Relaxed structures: Y3PdZn2

In Y3PdZn2, every Zn atom was replaced by Ag, In or Hg. Each began in the structure of Y3PdZn2, and the atoms and the lattice relaxed within its symmetry.

Y3PdZn2 (P-3m1), relaxed in OFR2 (VASP):
{"group": "P-3m1", "cell": {"a": 4.948, "c": 6.086}, "sites": [["Pd", "1b", 0, 0, 0.5], ["Y", "1a", 0, 0, 0], ["Y", "2d", "1/3", "2/3", 0.3403], ["Zn", "2d", "1/3", "2/3", 0.8482]]}

Y3PdAg2 (P-3m1), relaxed in LDA (VASP):
{"group": "P-3m1", "cell": {"a": 4.949, "c": 6.069}, "sites": [["Ag", "2d", "1/3", "2/3", 0.8486], ["Pd", "1b", 0, 0, 0.5], ["Y", "1a", 0, 0, 0], ["Y", "2d", "1/3", "2/3", 0.3461]]}

Y3PdAg2 (P-3m1), relaxed in OFR2 (VASP):
{"group": "P-3m1", "cell": {"a": 5.014, "c": 6.151}, "sites": [["Ag", "2d", "1/3", "2/3", 0.8473], ["Pd", "1b", 0, 0, 0.5], ["Y", "1a", 0, 0, 0], ["Y", "2d", "1/3", "2/3", 0.345]]}

Y3PdAg2 (P-3m1), relaxed in HSE12s (our DFT code):
{"group": "P-3m1", "cell": {"a": 5.088, "c": 6.272}, "sites": [["Ag", "2d", "1/3", "2/3", 0.8458], ["Pd", "1b", 0, 0, 0.5], ["Y", "1a", 0, 0, 0], ["Y", "2d", "1/3", "2/3", 0.3453]]}

Y3PdIn2 (P-3m1), unstable to distortion according to a learned potential, relaxed in PBEsol (our DFT code):
{"group": "P-3m1", "cell": {"a": 5.122, "c": 6.367}, "sites": [["In", "2d", "1/3", "2/3", 0.8351], ["Pd", "1b", 0, 0, 0.5], ["Y", "1a", 0, 0, 0], ["Y", "2d", "1/3", "2/3", 0.3486]]}

Y3PdIn2 (P-3m1), unstable to distortion according to a learned potential, relaxed in LDA (VASP):
{"group": "P-3m1", "cell": {"a": 5.061, "c": 6.311}, "sites": [["In", "2d", "1/3", "2/3", 0.8363], ["Pd", "1b", 0, 0, 0.5], ["Y", "1a", 0, 0, 0], ["Y", "2d", "1/3", "2/3", 0.3498]]}

Y3PdIn2 (P-3m1), unstable to distortion according to a learned potential, relaxed in r2SCAN+SOC (our DFT code):
{"group": "P-3m1", "cell": {"a": 5.184, "c": 6.438}, "sites": [["In", "2d", "1/3", "2/3", 0.8326], ["Pd", "1b", 0, 0, 0.5], ["Y", "1a", 0, 0, 0], ["Y", "2d", "1/3", "2/3", 0.3474]]}

Y3PdIn2 (P-3m1), unstable to distortion according to a learned potential, relaxed in OFR2 (VASP):
{"group": "P-3m1", "cell": {"a": 5.137, "c": 6.378}, "sites": [["In", "2d", "1/3", "2/3", 0.8332], ["Pd", "1b", 0, 0, 0.5], ["Y", "1a", 0, 0, 0], ["Y", "2d", "1/3", "2/3", 0.3473]]}

Y3PdIn2 (P-3m1), unstable to distortion according to a learned potential, relaxed in HSE06 (our DFT code):
{"group": "P-3m1", "cell": {"a": 5.193, "c": 6.442}, "sites": [["In", "2d", "1/3", "2/3", 0.8317], ["Pd", "1b", 0, 0, 0.5], ["Y", "1a", 0, 0, 0], ["Y", "2d", "1/3", "2/3", 0.3473]]}

Y3PdIn2 (P-3m1), unstable to distortion according to a learned potential, relaxed in HSE12s (our DFT code):
{"group": "P-3m1", "cell": {"a": 5.199, "c": 6.453}, "sites": [["In", "2d", "1/3", "2/3", 0.8315], ["Pd", "1b", 0, 0, 0.5], ["Y", "1a", 0, 0, 0], ["Y", "2d", "1/3", "2/3", 0.3472]]}

Y3PdHg2 (P-3m1), relaxed in PBEsol (our DFT code):
{"group": "P-3m1", "cell": {"a": 5.075, "c": 6.262}, "sites": [["Hg", "2d", "1/3", "2/3", 0.8481], ["Pd", "1b", 0, 0, 0.5], ["Y", "1a", 0, 0, 0], ["Y", "2d", "1/3", "2/3", 0.3494]]}

Y3PdHg2 (P-3m1), relaxed in LDA (VASP):
{"group": "P-3m1", "cell": {"a": 5.023, "c": 6.203}, "sites": [["Hg", "2d", "1/3", "2/3", 0.8495], ["Pd", "1b", 0, 0, 0.5], ["Y", "1a", 0, 0, 0], ["Y", "2d", "1/3", "2/3", 0.3507]]}

Y3PdHg2 (P-3m1), relaxed in r2SCAN+SOC (our DFT code):
{"group": "P-3m1", "cell": {"a": 5.119, "c": 6.312}, "sites": [["Hg", "2d", "1/3", "2/3", 0.8419], ["Pd", "1b", 0, 0, 0.5], ["Y", "1a", 0, 0, 0], ["Y", "2d", "1/3", "2/3", 0.3458]]}

Y3PdHg2 (P-3m1), relaxed in OFR2 (VASP):
{"group": "P-3m1", "cell": {"a": 5.083, "c": 6.269}, "sites": [["Hg", "2d", "1/3", "2/3", 0.8457], ["Pd", "1b", 0, 0, 0.5], ["Y", "1a", 0, 0, 0], ["Y", "2d", "1/3", "2/3", 0.3478]]}

Y3PdHg2 (P-3m1), relaxed in HSE06 (our DFT code):
{"group": "P-3m1", "cell": {"a": 5.141, "c": 6.346}, "sites": [["Hg", "2d", "1/3", "2/3", 0.8455], ["Pd", "1b", 0, 0, 0.5], ["Y", "1a", 0, 0, 0], ["Y", "2d", "1/3", "2/3", 0.3475]]}

Y3PdHg2 (P-3m1), relaxed in HSE12s (our DFT code):
{"group": "P-3m1", "cell": {"a": 5.149, "c": 6.358}, "sites": [["Hg", "2d", "1/3", "2/3", 0.8453], ["Pd", "1b", 0, 0, 0.5], ["Y", "1a", 0, 0, 0], ["Y", "2d", "1/3", "2/3", 0.3475]]}

Y3PdAg2 (P-3m1), held on the lattice of Y3PdZn2, relaxed in r2SCAN (our DFT code):
{"group": "P-3m1", "cell": {"a": 4.995, "c": 6.152}, "sites": [["Ag", "2d", "1/3", "2/3", 0.8462], ["Pd", "1b", 0, 0, 0.5], ["Y", "1a", 0, 0, 0], ["Y", "2d", "1/3", "2/3", 0.3449]]}

Y3PdAg2 (P-3m1), held on the lattice of Y3PdZn2, relaxed in PBEsol (our DFT code):
{"group": "P-3m1", "cell": {"a": 4.942, "c": 6.073}, "sites": [["Ag", "2d", "1/3", "2/3", 0.8468], ["Pd", "1b", 0, 0, 0.5], ["Y", "1a", 0, 0, 0], ["Y", "2d", "1/3", "2/3", 0.3454]]}

Y3PdAg2 (P-3m1), held on the lattice of Y3PdZn2, relaxed in LDA (VASP):
{"group": "P-3m1", "cell": {"a": 4.885, "c": 6.005}, "sites": [["Ag", "2d", "1/3", "2/3", 0.8483], ["Pd", "1b", 0, 0, 0.5], ["Y", "1a", 0, 0, 0], ["Y", "2d", "1/3", "2/3", 0.3461]]}

Y3PdAg2 (P-3m1), held on the lattice of Y3PdZn2, relaxed in r2SCAN+SOC (our DFT code):
{"group": "P-3m1", "cell": {"a": 4.995, "c": 6.151}, "sites": [["Ag", "2d", "1/3", "2/3", 0.8461], ["Pd", "1b", 0, 0, 0.5], ["Y", "1a", 0, 0, 0], ["Y", "2d", "1/3", "2/3", 0.3448]]}

Y3PdAg2 (P-3m1), held on the lattice of Y3PdZn2, relaxed in OFR2 (VASP):
{"group": "P-3m1", "cell": {"a": 4.948, "c": 6.086}, "sites": [["Ag", "2d", "1/3", "2/3", 0.8469], ["Pd", "1b", 0, 0, 0.5], ["Y", "1a", 0, 0, 0], ["Y", "2d", "1/3", "2/3", 0.3449]]}

Y3PdAg2 (P-3m1), held on the lattice of Y3PdZn2, relaxed in HSE06 (our DFT code):
{"group": "P-3m1", "cell": {"a": 5.021, "c": 6.192}, "sites": [["Ag", "2d", "1/3", "2/3", 0.845], ["Pd", "1b", 0, 0, 0.5], ["Y", "1a", 0, 0, 0], ["Y", "2d", "1/3", "2/3", 0.3449]]}

Y3PdAg2 (P-3m1), held on the lattice of Y3PdZn2, relaxed in HSE12s (our DFT code):
{"group": "P-3m1", "cell": {"a": 5.032, "c": 6.211}, "sites": [["Ag", "2d", "1/3", "2/3", 0.8457], ["Pd", "1b", 0, 0, 0.5], ["Y", "1a", 0, 0, 0], ["Y", "2d", "1/3", "2/3", 0.3452]]}
